Relaxed structures: MnSbO3

Biaxial strain was applied to MnSbO3 in the (0001) plane. Positive strain is tensile. Indices refer to the conventional cell of the ordered crystal (R3m). The atoms and the rest of the lattice relaxed, so that the only stress is the imposed one.

MnSbO3 (R3m), -1% biaxial strain in the (0001) plane, spin-polarized, relaxed in PBEsol (VASP):
{"group": "R3m", "cell": {"a": 5.489, "c": 7.095}, "sites": [["Mn", "3a", 0, 0, 0.9443], ["O", "9b", 0.0194, 0.5097, 0.4133], ["Sb", "3a", 0, 0, 0.5429]]}

MnSbO3 (R3m), -2% biaxial strain in the (0001) plane, spin-polarized, relaxed in PBEsol (VASP):
{"group": "R3m", "cell": {"a": 5.434, "c": 7.148}, "sites": [["Mn", "3a", 0, 0, 0.9428], ["O", "9b", 0.0181, 0.5091, 0.4138], ["Sb", "3a", 0, 0, 0.543]]}

MnSbO3 (R3m), -3% biaxial strain in the (0001) plane, spin-polarized, relaxed in PBEsol (VASP):
{"group": "R3m", "cell": {"a": 5.378, "c": 7.202}, "sites": [["Mn", "3a", 0, 0, 0.9412], ["O", "9b", 0.0168, 0.5084, 0.4143], ["Sb", "3a", 0, 0, 0.5431]]}

MnSbO3 (R3m), -3% biaxial strain in the (0001) plane, other dimensions held, spin-polarized, relaxed in PBEsol (VASP):
{"group": "R3m", "cell": {"a": 5.378, "c": 7.042}, "sites": [["Mn", "3a", 0, 0, 0.943], ["O", "9b", 0.018, 0.509, 0.4154], ["Sb", "3a", 0, 0, 0.5379]]}
